Relaxed structures: Mg3BN3

Biaxial strain was applied to Mg3BN3 in the (11-20) plane. Positive strain is tensile. The atoms and the rest of the lattice relaxed, so that the only stress is the imposed one.

Mg3BN3 (P63/mmc), relaxed in HSE06 (VASP):
{"group": "P6_3/mmc", "cell": {"a": 3.53, "c": 16.028}, "sites": [["B", "2a", 0, 0, 0], ["Mg", "2b", 0, 0, 0.25], ["Mg", "4f", "1/3", "2/3", 0.123], ["N", "2c", "1/3", "2/3", 0.25], ["N", "4e", 0, 0, 0.0834]]}

Mg3BN3 (P63/mmc), relaxed in vdW-DF2 (VASP):
{"group": "P6_3/mmc", "cell": {"a": 3.572, "c": 16.281}, "sites": [["B", "2a", 0, 0, 0], ["Mg", "2b", 0, 0, 0.25], ["Mg", "4f", "1/3", "2/3", 0.1228], ["N", "2c", "1/3", "2/3", 0.25], ["N", "4e", 0, 0, 0.0825]]}

Mg3BN3 (P63/mmc), -0.5% biaxial strain in the (11-20) plane, relaxed in HSE06 (VASP):
{"group": "Cmcm", "cell": {"a": 3.546, "b": 6.084, "c": 15.948}, "sites": [["B", "4a", 0, 0, 0], ["Mg", "4c", 0, 0.0005, 0.75], ["Mg", "8f", 0, 0.3354, 0.6229], ["N", "4c", 0, 0.3353, 0.75], ["N", "8f", 0, 0.0009, 0.5837]]}

Mg3BN3 (P63/mmc), -0.5% biaxial strain in the (11-20) plane, relaxed in PBEsol (VASP):
{"group": "Cmcm", "cell": {"a": 3.55, "b": 6.089, "c": 15.96}, "sites": [["B", "4a", 0, 0, 0], ["Mg", "4c", 0, 0.0001, 0.25], ["Mg", "8f", 0, 0.335, 0.6226], ["N", "4c", 0, 0.3348, 0.75], ["N", "8f", 0, 0.0004, 0.5843]]}

Mg3BN3 (P63/mmc), -0.5% biaxial strain in the (11-20) plane, relaxed in r2SCAN (VASP):
{"group": "Cmcm", "cell": {"a": 3.543, "b": 6.08, "c": 15.931}, "sites": [["B", "4a", 0, 0, 0], ["Mg", "4c", 0, 0.0002, 0.75], ["Mg", "8f", 0, 0.3352, 0.6227], ["N", "4c", 0, 0.335, 0.75], ["N", "8f", 0, 0.0007, 0.584]]}

Mg3BN3 (P63/mmc), -0.5% biaxial strain in the (11-20) plane, relaxed in vdW-DF2 (VASP):
{"group": "Cmcm", "cell": {"a": 3.586, "b": 6.156, "c": 16.2}, "sites": [["B", "4a", 0, 0, 0], ["Mg", "4c", 0, 0.0004, 0.75], ["Mg", "8f", 0, 0.3352, 0.6228], ["N", "4c", 0, 0.3351, 0.75], ["N", "8f", 0, 0.0008, 0.5828]]}

Mg3BN3 (P63/mmc), +0.5% biaxial strain in the (11-20) plane, relaxed in HSE06 (VASP):
{"group": "Cmcm", "cell": {"a": 3.515, "b": 6.145, "c": 16.109}, "sites": [["B", "4a", 0, 0, 0], ["Mg", "4c", 0, 0.0006, 0.75], ["Mg", "8f", 0, 0.3313, 0.123], ["N", "4c", 0, 0.3314, 0.25], ["N", "8f", 0, 0.0009, 0.583]]}

Mg3BN3 (P63/mmc), +0.5% biaxial strain in the (11-20) plane, relaxed in PBEsol (VASP):
{"group": "Cmcm", "cell": {"a": 3.517, "b": 6.15, "c": 16.12}, "sites": [["B", "4a", 0, 0, 0], ["Mg", "4c", 0, 0.0003, 0.75], ["Mg", "8f", 0, 0.3314, 0.1228], ["N", "4c", 0, 0.3316, 0.25], ["N", "8f", 0, 0.0008, 0.5836]]}

Mg3BN3 (P63/mmc), +0.5% biaxial strain in the (11-20) plane, relaxed in r2SCAN (VASP):
{"group": "Cmcm", "cell": {"a": 3.512, "b": 6.141, "c": 16.091}, "sites": [["B", "4a", 0, 0, 0], ["Mg", "4c", 0, 0.0011, 0.75], ["Mg", "8f", 0, 0.3308, 0.1228], ["N", "4c", 0, 0.3309, 0.25], ["N", "8f", 0, 0.0014, 0.5833]]}

Mg3BN3 (P63/mmc), +0.5% biaxial strain in the (11-20) plane, relaxed in vdW-DF2 (VASP):
{"group": "Cmcm", "cell": {"a": 3.558, "b": 6.217, "c": 16.363}, "sites": [["B", "4a", 0, 0, 0], ["Mg", "4c", 0, 0.0003, 0.75], ["Mg", "8f", 0, 0.3316, 0.1228], ["N", "4c", 0, 0.3318, 0.25], ["N", "8f", 0, 0.0007, 0.5822]]}

Mg3BN3 (P63/mmc), +1% biaxial strain in the (11-20) plane, relaxed in HSE06 (VASP):
{"group": "Cmcm", "cell": {"a": 3.5, "b": 6.175, "c": 16.189}, "sites": [["B", "4a", 0, 0, 0], ["Mg", "4c", 0, 0.001, 0.75], ["Mg", "8f", 0, 0.3294, 0.123], ["N", "4c", 0, 0.3296, 0.25], ["N", "8f", 0, 0.0018, 0.5827]]}

Mg3BN3 (P63/mmc), +1% biaxial strain in the (11-20) plane, relaxed in PBEsol (VASP):
{"group": "Cmcm", "cell": {"a": 3.502, "b": 6.181, "c": 16.201}, "sites": [["B", "4a", 0, 0, 0], ["Mg", "4c", 0, 0.0002, 0.75], ["Mg", "8f", 0, 0.3299, 0.1228], ["N", "4c", 0, 0.3302, 0.25], ["N", "8f", 0, 0.0011, 0.5832]]}

Mg3BN3 (P63/mmc), +1% biaxial strain in the (11-20) plane, relaxed in r2SCAN (VASP):
{"group": "Cmcm", "cell": {"a": 3.498, "b": 6.171, "c": 16.171}, "sites": [["B", "4a", 0, 0, 0], ["Mg", "4c", 0, 0.0014, 0.75], ["Mg", "8f", 0, 0.3291, 0.1229], ["N", "4c", 0, 0.3293, 0.25], ["N", "8f", 0, 0.002, 0.583]]}

Mg3BN3 (P63/mmc), +1% biaxial strain in the (11-20) plane, relaxed in vdW-DF2 (VASP):
{"group": "Cmcm", "cell": {"a": 3.545, "b": 6.248, "c": 16.444}, "sites": [["B", "4a", 0, 0, 0], ["Mg", "4c", 0, 0.0003, 0.75], ["Mg", "8f", 0, 0.3302, 0.1228], ["N", "4c", 0, 0.3305, 0.25], ["N", "8f", 0, 0.0013, 0.5818]]}

Mg3BN3 (P63/mmc), +1% biaxial strain in the (11-20) plane, other dimensions held, relaxed in HSE06 (VASP):
{"group": "Cmcm", "cell": {"a": 3.53, "b": 6.175, "c": 16.189}, "sites": [["B", "4a", 0, 0, 0], ["Mg", "4c", 0, 0.0006, 0.75], ["Mg", "8f", 0, 0.3312, 0.123], ["N", "4c", 0, 0.3313, 0.25], ["N", "8f", 0, 0.001, 0.5828]]}

Mg3BN3 (P63/mmc), +1% biaxial strain in the (11-20) plane, other dimensions held, relaxed in PBEsol (VASP):
{"group": "Cmcm", "cell": {"a": 3.533, "b": 6.181, "c": 16.201}, "sites": [["B", "4a", 0, 0, 0], ["Mg", "4c", 0, 0.0004, 0.75], ["Mg", "8f", 0, 0.3313, 0.1228], ["N", "4c", 0, 0.3314, 0.25], ["N", "8f", 0, 0.0008, 0.5833]]}

Mg3BN3 (P63/mmc), +1% biaxial strain in the (11-20) plane, other dimensions held, relaxed in r2SCAN (VASP):
{"group": "Cmcm", "cell": {"a": 3.528, "b": 6.171, "c": 16.171}, "sites": [["B", "4a", 0, 0, 0], ["Mg", "4c", 0, 0.0008, 0.75], ["Mg", "8f", 0, 0.331, 0.1228], ["N", "4c", 0, 0.3311, 0.25], ["N", "8f", 0, 0.0012, 0.583]]}

Mg3BN3 (P63/mmc), +1% biaxial strain in the (11-20) plane, other dimensions held, relaxed in vdW-DF2 (VASP):
{"group": "Cmcm", "cell": {"a": 3.572, "b": 6.248, "c": 16.444}, "sites": [["B", "4a", 0, 0, 0], ["Mg", "4c", 0, 0.0002, 0.75], ["Mg", "8f", 0, 0.3316, 0.1227], ["N", "4c", 0, 0.3317, 0.25], ["N", "8f", 0, 0.0007, 0.5819]]}
